Monoclinic ReMoPAs3 from first principles

This crystal was built from WMoPAs3 (Cm; itself made from Mo2PAs3 by substitution) by replacing W by Re.

How was it computed?
Structure relaxed by r2SCAN in our DFT code. Relaxed separately: the hybrid HSE06 (our DFT code), PBEsol (our DFT code) and the machine-learned potential PET-OMat-S.

Computing times, on virtual CPUs of a shared Intel Xeon server
Method | k-points | One run
r2SCAN (our DFT code) | 13×13×6 | 2.8 min on 2 CPUs
r2SCAN (VASP) | 13×13×6 | not given
PBEsol (our DFT code) | 13×13×6 | 3.1 min on 1 CPU
TASK (VASP) | 13×13×6 | not given
r2SCAN+SOC (our DFT code) | 13×13×6 | 3.3 min on 4 CPUs
HSE06 (our DFT code) | 11×11×5 | 2.3 min on 8 CPUs
PET-OMat-S | n/a | under 1 s on 1 CPU
PBEsol+DMFT (w2dynamics) | 12×12×12 | not given
One run is the wall time to compute the 6-atom cell from scratch, at fixed geometry with those k-points, plus any analysis of its bands, orbitals and charges, which differs between methods. DMFT's k-points and times are for primitive cells, which can have fewer atoms, and one run covers its bands and all the iterations of its loop.

The formation energy's elemental references include orthorhombic P. HSE06 tends to make a metal's bands too wide and its moments too large, so a GGA is often nearer to measurement. The density of states is a broadened average over interpolated bands, and can be 20% or more from the value at the Fermi level itself.

Where are the atoms?
The crystal is monoclinic (Cm). Its primitive cell in JSON:
{"lattice_angstrom": [[4.4233, -1.6626, -0.0071], [4.4233, 1.6626, -0.0071], [-3.8064, 0.0, 6.6087]], "species": ["P", "As", "As", "As", "Mo", "Re"], "fractional": [[0.8497, 0.8497, 0.4712], [0.6011, 0.6011, 0.8944], [0.4063, 0.4063, 0.1076], [0.1362, 0.1362, 0.5294], [0.1598, 0.1598, 0.2088], [0.847, 0.847, 0.7885]]}

What does the calculation predict?
Method | Formation energy (eV/atom) | Volume per atom (Å³) | Bulk modulus (GPa) | Density of states at E_F (states/eV per atom)
r2SCAN | −0.176 | 16.19 | n/a | 0.43
HSE06 | −0.233 | 15.82 | n/a | 0.38
PBEsol | −0.227 | 15.84 | n/a | 0.45
PET-OMat-S | −0.153 | 16.39 | 138 | n/a

It has no band gap in r2SCAN. It has none in HSE06 either. Dynamical mean-field theory (PBEsol+DMFT in w2dynamics; U = 3.2 eV and J = 0.53 eV on Mo d; a static U of 2 eV on As p and 2 eV on P p) describes the paramagnet at 600 K. Such results depend on U and J, and some true Mott insulators stay metals. The paramagnet is a Fermi liquid. It has a mass enhancement of 1.0 and no large unscreened d moment.

What is known of its stability?
At 0 K, PET-OMat-S finds it unstable, with imaginary vibration in a supercell of 48 atoms (down to 78i cm⁻¹).